Relaxed structures: AlGa3Sb4

In AlGa3Sb4, every Sb atom was replaced by P, As or Bi. Each began in the structure of AlGa3Sb4, and the atoms and the lattice relaxed within its symmetry.

AlGa3Bi4 (P-43m), held on the lattice of AlGa3Sb4, relaxed in PBEsol (VASP):
{"group": "P-43m", "cell": {"a": 6.126}, "sites": [["Al", "1a", 0, 0, 0], ["Bi", "4e", 0.2504, 0.2504, 0.2504], ["Ga", "3c", 0, 0.5, 0.5]]}
